Relaxed structures: GeSiO4

Biaxial strain was applied to GeSiO4 in the (001) plane. Positive strain is tensile. Indices refer to the conventional cell of the ordered crystal (Cmmm). On the tetragonal axes of the simpler crystal in which Si and Ge aren't told apart, (001) is of the type {001}. The atoms and the rest of the lattice relaxed, so that the only stress is the imposed one.

GeSiO4 (Cmmm), +3% biaxial strain in the (001) plane, relaxed in PBEsol (VASP):
{"group": "Cmmm", "cell": {"a": 6.244, "b": 6.313, "c": 2.742}, "sites": [["Ge", "2a", 0, 0, 0], ["O", "4h", 0.2003, 0, 0.5], ["O", "4i", 0, 0.3175, 0], ["Si", "2c", 0, 0.5, 0.5]]}

GeSiO4 (Cmmm), +3% biaxial strain in the (001) plane, other dimensions held, relaxed in PBEsol (VASP):
{"group": "Cmmm", "cell": {"a": 6.244, "b": 6.313, "c": 2.785}, "sites": [["Ge", "2a", 0, 0, 0], ["O", "4h", 0.2001, 0, 0.5], ["O", "4i", 0, 0.3176, 0], ["Si", "2c", 0, 0.5, 0.5]]}
